Relaxed structures: Ga7Te10

One point defect at a time was put into Ga7Te10: Ga vacancy (site 1 of 3); Te vacancy (site 1 of 5). The perfect cell has 34 atoms. Its lattice was held, and the atoms relaxed.

A neutral Te vacancy (site 1 of 5) in Ga7Te10 (R32), 34-atom cell, relaxed in PBE (GPAW):
33
Lattice="7.3563 4.2471 6.0529 -7.3563 4.2471 6.0529 0 -8.4943 6.0529" pbc="T T T"
Te 0.029 0.089 3.036
Ga 2.482 0.98 4.041
Ga -2.123 1.492 4.089
Ga -0.257 -2.328 4.238
Te 1.796 1.71 6.588
Te -2.499 0.665 6.657
Te 0.324 -2.413 6.863
Ga -3.046 3.136 7.53
Ga -1.647 -4.133 7.628
Ga 4.088 0.867 7.568
Ga -0.1 0.099 7.781
Te -0.651 4.35 7.819
Te 4.545 -1.756 8.011
Te -4.107 -3.076 8.11
Te 2.815 5.299 9.177
Te -6.078 -0.015 9.406
Te 3.958 -5.369 9.505
Te 4.4 1.743 10.101
Te -0.889 -4.624 10.172
Te -3.652 2.818 10.153
Ga -0.021 -0.012 10.316
Ga -1.223 3.93 10.373
Ga -3.102 -3.147 10.643
Ga 4.249 -0.935 10.571
Te 1.797 -1.733 11.3
Te 0.686 2.394 11.398
Te -2.276 -0.746 11.583
Te 5.951 -1.987 12.199
Te -1.138 5.877 12.202
Te -4.882 -4.098 12.274
Ga -0.364 3.629 13.571
Ga -1.129 -1.456 14.035
Ga 1.614 -1.118 14.029
